Relaxed structures: Cd7S4Se3

In Cd7S4Se3, one S atom in 8 (site 1 of 2) was replaced by P or As. All runs used one cell of 28 atoms, in which the atoms and the lattice relaxed.

Cd7S4Se3 (R3), relaxed in TM (VASP):
{"group": "R3", "cell": {"a": 10.335, "c": 9.571}, "sites": [["Cd", "3a", 0, 0, 0.4379], ["Cd", "9b", 0.0428, 0.2391, 0.0918], ["Cd", "9b", 0.1525, 0.718, 0.4289], ["S", "3a", 0, 0, 0.9263], ["S", "9b", 0.0477, 0.2372, 0.5959], ["Se", "9b", 0.1416, 0.7141, 0.9286]]}

P substituting for S (site 1 of 2) in Cd7S4Se3 (R3), 1 in 8, spin-polarized, relaxed in r2SCAN (VASP):
{"group": "R3", "cell": {"a": 10.408, "c": 19.28}, "sites": [["Cd", "3a", 0, 0, 0.2193], ["Cd", "3a", 0, 0, 0.7197], ["Cd", "9b", 0.0504, 0.232, 0.3811], ["Cd", "9b", 0.052, 0.2302, 0.8822], ["Cd", "9b", 0.1365, 0.709, 0.2125], ["Cd", "9b", 0.1392, 0.7071, 0.7114], ["P", "3a", 0, 0, 0.9636], ["S", "3a", 0, 0, 0.4631], ["S", "9b", 0.1374, 0.7097, 0.4618], ["S", "9b", 0.1445, 0.7112, 0.9654], ["Se", "9b", 0.0447, 0.2413, 0.1333], ["Se", "9b", 0.0473, 0.2374, 0.6304]]}

P substituting for S (site 1 of 2) in Cd7S4Se3 (R3), 1 in 8, spin-polarized, relaxed in PBEsol (Quantum ESPRESSO) (doubtful):
{"group": "R3", "cell": {"a": 10.304, "c": 19.083}, "sites": [["Cd", "3a", 0, 0, 0.2193], ["Cd", "3a", 0, 0, 0.7195], ["Cd", "9b", 0.0502, 0.2318, 0.3812], ["Cd", "9b", 0.0518, 0.2293, 0.8823], ["Cd", "9b", 0.1358, 0.7086, 0.2126], ["Cd", "9b", 0.1391, 0.7067, 0.7112], ["P", "3a", 0, 0, 0.9642], ["S", "3a", 0, 0, 0.4634], ["S", "9b", 0.1358, 0.7084, 0.461], ["S", "9b", 0.1446, 0.7106, 0.9655], ["Se", "9b", 0.0434, 0.2416, 0.1339], ["Se", "9b", 0.0463, 0.2371, 0.6302]]}

P substituting for S (site 1 of 2) in Cd7S4Se3 (R3), 1 in 8, spin-polarized, relaxed in TM (VASP):
{"group": "R3", "cell": {"a": 10.336, "c": 19.131}, "sites": [["Cd", "3a", 0, 0, 0.2187], ["Cd", "3a", 0, 0, 0.7195], ["Cd", "9b", 0.0498, 0.2314, 0.381], ["Cd", "9b", 0.0506, 0.228, 0.8822], ["Cd", "9b", 0.1359, 0.7087, 0.2127], ["Cd", "9b", 0.1394, 0.7064, 0.7113], ["P", "3a", 0, 0, 0.9646], ["S", "3a", 0, 0, 0.4637], ["S", "9b", 0.1376, 0.7106, 0.4616], ["S", "9b", 0.1446, 0.7119, 0.965], ["Se", "9b", 0.0433, 0.2409, 0.1334], ["Se", "9b", 0.0459, 0.2369, 0.6306]]}

As substituting for S (site 1 of 2) in Cd7S4Se3 (R3), 1 in 8, spin-polarized, relaxed in r2SCAN (VASP):
{"group": "R3", "cell": {"a": 10.433, "c": 19.335}, "sites": [["As", "3a", 0, 0, 0.9643], ["Cd", "3a", 0, 0, 0.219], ["Cd", "3a", 0, 0, 0.7198], ["Cd", "9b", 0.0489, 0.2309, 0.3807], ["Cd", "9b", 0.0541, 0.2355, 0.8811], ["Cd", "9b", 0.1345, 0.7086, 0.7127], ["Cd", "9b", 0.1369, 0.7084, 0.2127], ["S", "3a", 0, 0, 0.4629], ["S", "9b", 0.138, 0.7105, 0.4619], ["S", "9b", 0.1443, 0.7099, 0.9651], ["Se", "9b", 0.0464, 0.242, 0.1331], ["Se", "9b", 0.0469, 0.2369, 0.6306]]}

As substituting for S (site 1 of 2) in Cd7S4Se3 (R3), 1 in 8, spin-polarized, relaxed in PBEsol (Quantum ESPRESSO):
{"group": "R3", "cell": {"a": 10.334, "c": 19.135}, "sites": [["As", "3a", 0, 0, 0.9653], ["Cd", "3a", 0, 0, 0.2188], ["Cd", "3a", 0, 0, 0.7196], ["Cd", "9b", 0.0484, 0.2304, 0.3808], ["Cd", "9b", 0.0545, 0.2357, 0.8811], ["Cd", "9b", 0.1333, 0.7087, 0.7127], ["Cd", "9b", 0.1363, 0.708, 0.2126], ["S", "3a", 0, 0, 0.4631], ["S", "9b", 0.1376, 0.7101, 0.4617], ["S", "9b", 0.1442, 0.7091, 0.9652], ["Se", "9b", 0.0455, 0.2419, 0.1334], ["Se", "9b", 0.0457, 0.2365, 0.6303]]}

As substituting for S (site 1 of 2) in Cd7S4Se3 (R3), 1 in 8, spin-polarized, relaxed in TM (VASP):
{"group": "R3", "cell": {"a": 10.358, "c": 19.196}, "sites": [["As", "3a", 0, 0, 0.9655], ["Cd", "3a", 0, 0, 0.2183], ["Cd", "3a", 0, 0, 0.7196], ["Cd", "9b", 0.0484, 0.2304, 0.3806], ["Cd", "9b", 0.0528, 0.2335, 0.8812], ["Cd", "9b", 0.1343, 0.7083, 0.7126], ["Cd", "9b", 0.1363, 0.7081, 0.2128], ["S", "3a", 0, 0, 0.4634], ["S", "9b", 0.139, 0.7121, 0.462], ["S", "9b", 0.1444, 0.7105, 0.9647], ["Se", "9b", 0.0452, 0.2414, 0.1331], ["Se", "9b", 0.0455, 0.2363, 0.6307]]}
